Relaxed structures: InGaPSb

Biaxial strain was applied to InGaPSb in the (0001) plane. Positive strain is tensile. Indices refer to the conventional cell of the ordered crystal (R3m). The atoms and the rest of the lattice relaxed, so that the only stress is the imposed one.

InGaPSb (R3m), -1.5% biaxial strain in the (0001) plane, relaxed in PBEsol (VASP):
{"group": "R3m", "cell": {"a": 4.175, "c": 20.901}, "sites": [["Ga", "3a", 0, 0, 0.0077], ["In", "3a", 0, 0, 0.4938], ["P", "3a", 0, 0, 0.1201], ["Sb", "3a", 0, 0, 0.6284]]}

InGaPSb (R3m), -0.75% biaxial strain in the (0001) plane, relaxed in PBEsol (VASP):
{"group": "R3m", "cell": {"a": 4.207, "c": 20.819}, "sites": [["Ga", "3a", 0, 0, 0.0074], ["In", "3a", 0, 0, 0.4935], ["P", "3a", 0, 0, 0.1204], ["Sb", "3a", 0, 0, 0.6288]]}

InGaPSb (R3m), +0.75% biaxial strain in the (0001) plane, relaxed in PBEsol (VASP):
{"group": "R3m", "cell": {"a": 4.271, "c": 20.659}, "sites": [["Ga", "3a", 0, 0, 0.0069], ["In", "3a", 0, 0, 0.4929], ["P", "3a", 0, 0, 0.1209], ["Sb", "3a", 0, 0, 0.6294]]}

InGaPSb (R3m), +1.5% biaxial strain in the (0001) plane, relaxed in PBEsol (VASP):
{"group": "R3m", "cell": {"a": 4.303, "c": 20.582}, "sites": [["Ga", "3a", 0, 0, 0.0066], ["In", "3a", 0, 0, 0.4926], ["P", "3a", 0, 0, 0.1211], ["Sb", "3a", 0, 0, 0.6297]]}

InGaPSb (R3m), +1.5% biaxial strain in the (0001) plane, relaxed in PBE+D3(BJ) (CP2K):
{"group": "R3m", "cell": {"a": 4.325, "c": 20.686}, "sites": [["Ga", "3a", 0, 0, 0.0067], ["In", "3a", 0, 0, 0.4925], ["P", "3a", 0, 0, 0.1212], ["Sb", "3a", 0, 0, 0.6296]]}

InGaPSb (R3m), +1.5% biaxial strain in the (0001) plane, other dimensions held, relaxed in PBEsol (VASP):
{"group": "R3m", "cell": {"a": 4.303, "c": 20.738}, "sites": [["Ga", "3a", 0, 0, 0.0068], ["In", "3a", 0, 0, 0.4928], ["P", "3a", 0, 0, 0.1209], ["Sb", "3a", 0, 0, 0.6295]]}
